Triclinic MnS2 from first principles

The starting structure is that of ReSe2 (P-1), with Se replaced by S and Re replaced by Mn.

Structure relaxed by PBE+D3(BJ) in the program VASP.

Computing times, on virtual CPUs of a shared server
Method | k-points | One run
PBE+D3(BJ) (VASP) | 5×5×5 | 4.8 min on 4 CPUs
r2SCAN+rVV10 (VASP) | 5×5×5 | 6.6 min on 4 CPUs
One run is the wall time to compute the 12-atom cell from scratch, at fixed geometry with those k-points, plus any analysis of its bands, orbitals and charges, which differs between methods.

The properties listed below are for a state with no moment on Mn. The formation energy's elemental references include antiferromagnetic fcc Mn and the S8 molecule.

Property | PBE+D3(BJ)
Band gap (eV) | 0.23
Formation energy (eV/atom) | −0.692
Volume per atom (Å³) | 15.55
Highest TO phonon at Γ (cm⁻¹) | 507

The machine-learned potential SevenNet-0+D3(BJ) has no result, as it relaxes the crystal to another structure.

A sample of this composition has been made, with a cell that fits Pa-3 (Kimber et al., 2014).

At 0 K, PBE+D3(BJ) finds no imaginary vibration at the zone centre.

The crystal is triclinic (P-1). Its primitive cell in fractional coordinates:
a, b, c = 6.035, 6.144, 6.069 Å; α, β, γ = 91.96°, 104.92°, 119.07°
S 0.2507 0.3814 0.2204
S 0.7493 0.6186 0.7796
S 0.7269 0.3459 0.2466
S 0.2731 0.6541 0.7534
S 0.2268 0.1094 0.716
S 0.7732 0.8906 0.284
S 0.7495 0.1316 0.6941
S 0.2505 0.8684 0.3059
Mn 0.0583 0.3108 0.4925
Mn 0.9417 0.6892 0.5075
Mn 0.4887 0.2886 0.4964
Mn 0.5113 0.7114 0.5036